SnPbGe7Si (Cm)

This crystal was modelled from Sn2Ge7Si (Imm2; itself made from Ge by substitution) by replacing 50% of the Sn by Pb in an ordered pattern.

Method
The geometry is from r2SCAN (our DFT code, 500 eV cutoff) under symmetry constraints. Values from the machine-learned potential PET-OMAD-S, optPBE-vdW (VASP) and BLYP (VASP) follow a separate relaxation.

Computing times, on virtual CPUs of a shared AMD EPYC server
Method | k-points | One run
r2SCAN (our DFT code) | 8×8×8 | 4 min on 2 CPUs
optPBE-vdW (VASP) | 8×8×8 | not given
BLYP (VASP) | 8×8×8 | not given
SCAN (VASP) | 8×8×8 | not given
HSE06 (our DFT code) | 8×8×8 | 1.9 min on 16 CPUs
PET-OMAD-S | n/a | under 1 s on 1 CPU
One run is the wall time to compute the 10-atom cell from scratch, at fixed geometry with those k-points, plus any analysis of its bands, orbitals and charges, which differs between methods.

optPBE-vdW is a nonlocal van der Waals functional whose exchange was fitted to molecular dimers. The density of states is a broadened average over interpolated bands, and can be 20% or more from the value at the Fermi level itself.

Structure
The crystal is monoclinic (Cm). Its primitive cell in POSCAR format:
SnPbGe7Si
1.0
-4.136 0 0
0 0.0002 -5.8962
2.068 -10.3632 -2.9477
Si Ge Pb Sn
1 7 1 1
Direct
0.5026 0.7636 0.0052
0.0011 0.9889 0.0023
0.9009 0.3156 0.8018
0.7986 0.205 0.5972
0.2915 0.9767 0.583
0.1994 0.8043 0.3987
0.7059 0.5612 0.4117
0.0991 0.1312 0.1982
0.3985 0.6043 0.797
0.6024 0.3992 0.2049

Stability
At 0 K, r2SCAN finds no imaginary vibration at the zone centre. In r2SCAN it is unstable against its elements.

Properties
Property | r2SCAN | PET-OMAD-S | optPBE-vdW | BLYP
Formation energy (eV/atom) | 0.103 | 0.103 | 0.109 | 0.091
Volume per atom (Å³) | 25.27 | 25.16 | 26.64 | 28.51
Bulk modulus (GPa) | n/a | 56 | n/a | n/a
Density of states within 0.4 eV of E_F (states/eV per atom) | 0.05 | n/a | 0.10 | 0.13

It has no band gap in r2SCAN, and the states at the Fermi level are mainly Ge p and Ge s. It has none in HSE06 either.